Orthorhombic Y3Au from first principles

This crystal was derived from Y3Ni (Cmcm) by replacing Ni by Au.

How was it computed?
r2SCAN: meta-GGA DFT (VASP), gave the structure
PBEsol: plane-wave DFT (Quantum ESPRESSO), relaxed for itself
MACE-MPA-0: machine-learned potential, relaxed for itself
N12: plane-wave DFT (VASP), relaxed for itself

Computing times, on virtual CPUs of a shared Intel Xeon server
Method | k-points | One run
r2SCAN (VASP) | 11×11×4 | not given
r2SCAN (GPAW) | 11×11×4 | 14 min on 8 CPUs
PBEsol (Quantum ESPRESSO) | 11×11×4 | not given
N12 (VASP) | 11×11×4 | not given
MACE-MPA-0 | n/a | under 1 s on 1 CPU
One run is the wall time to compute the 8-atom cell from scratch, at fixed geometry with those k-points, plus any analysis of its bands, orbitals and charges, which differs between methods.

N12 is a nonseparable gradient functional of the Minnesota family, fitted to molecules and solids. The density of states is a broadened average over interpolated bands, and can be 20% or more from the value at the Fermi level itself.

Where are the atoms?
The crystal is orthorhombic (Cmcm). Its primitive cell in extended XYZ format, in Å:
8
Lattice="1.8667 -6.324 0 1.8667 6.324 0 0 0 9.7377" pbc="T T T"
Au 1.867 3.194 2.434
Au 1.867 -3.194 7.303
Y 1.867 -5.497 2.434
Y 1.867 5.497 7.303
Y 1.867 -1.705 0.605
Y 1.867 1.705 9.133
Y 1.867 1.705 5.473
Y 1.867 -1.705 4.264

What does the calculation predict?
Property | r2SCAN | PBEsol | MACE-MPA-0 | N12
Formation energy (eV/atom) | −0.499 | −0.443 | −0.446 | n/a
Volume per atom (Å³) | 28.74 | 27.02 | 28.45 | 27.64
Bulk modulus (GPa) | n/a | n/a | 46 | n/a
Density of states at E_F (states/eV per atom) | 1.39 | 1.34 | n/a | 1.40

It has no band gap in r2SCAN.

What is known of its stability?
At 0 K, MACE-MPA-0 finds no imaginary vibration in a supercell of 32 atoms.